Relaxed structures: Sn3GeSSe7

Biaxial strain was applied to a sheet of Sn3GeSSe7 in its plane. Positive strain is tensile. Only the atoms relaxed in the strained cells.

A sheet of Sn3GeSSe7, relaxed in PBEsol (GPAW):
12
Lattice="12.881 0 0 0 3.7264 0 0 0 16.3828" pbc="T T F"
Se 2.147 0 6.55
Se 5.494 1.863 6.612
Se 11.763 1.863 6.635
Se 8.486 0 6.68
Sn 3.295 1.863 8.117
Sn 0.013 0 8.21
Ge 6.41 0 8.165
Sn 9.596 1.863 8.266
S 4.419 0 9.527
Se 7.332 1.863 9.716
Se 1.167 1.863 9.786
Se 10.725 0 9.851

A sheet of Sn3GeSSe7, -1% biaxial strain in its plane, relaxed in PBEsol (GPAW):
12
Lattice="12.7518 0 0 0 3.6893 0 0 0 16.3828" pbc="T T F"
Se 2.121 0 6.536
Se 5.439 1.845 6.6
Se 11.645 1.845 6.626
Se 8.407 0 6.668
Sn 3.259 1.845 8.115
Sn 0.012 0 8.214
Ge 6.347 0 8.16
Sn 9.502 1.845 8.269
S 4.373 0 9.535
Se 7.256 1.845 9.722
Se 1.157 1.845 9.801
Se 10.619 0 9.868

A sheet of Sn3GeSSe7, +1% biaxial strain in its plane, relaxed in PBEsol (GPAW):
12
Lattice="13.0094 0 0 0 3.7638 0 0 0 16.3828" pbc="T T F"
Se 2.173 0 6.563
Se 5.549 1.882 6.624
Se 11.88 1.882 6.646
Se 8.565 0 6.691
Sn 3.331 1.882 8.117
Sn 0.013 0 8.207
Ge 6.472 0 8.169
Sn 9.689 1.882 8.264
S 4.465 0 9.518
Se 7.407 1.882 9.709
Se 10.83 0 9.835
Se 1.177 1.882 9.771

A sheet of Sn3GeSSe7, +2% biaxial strain in its plane, relaxed in PBEsol (GPAW):
12
Lattice="13.1382 0 0 0 3.8011 0 0 0 16.3828" pbc="T T F"
Se 2.199 0 6.577
Se 5.603 1.901 6.636
Se 8.645 0 6.703
Se 11.999 1.901 6.657
Sn 3.368 1.901 8.117
Sn 0.014 0 8.204
Ge 6.535 0 8.173
Sn 9.782 1.901 8.262
S 4.511 0 9.508
Se 7.483 1.901 9.702
Se 10.935 0 9.819
Se 1.188 1.901 9.756
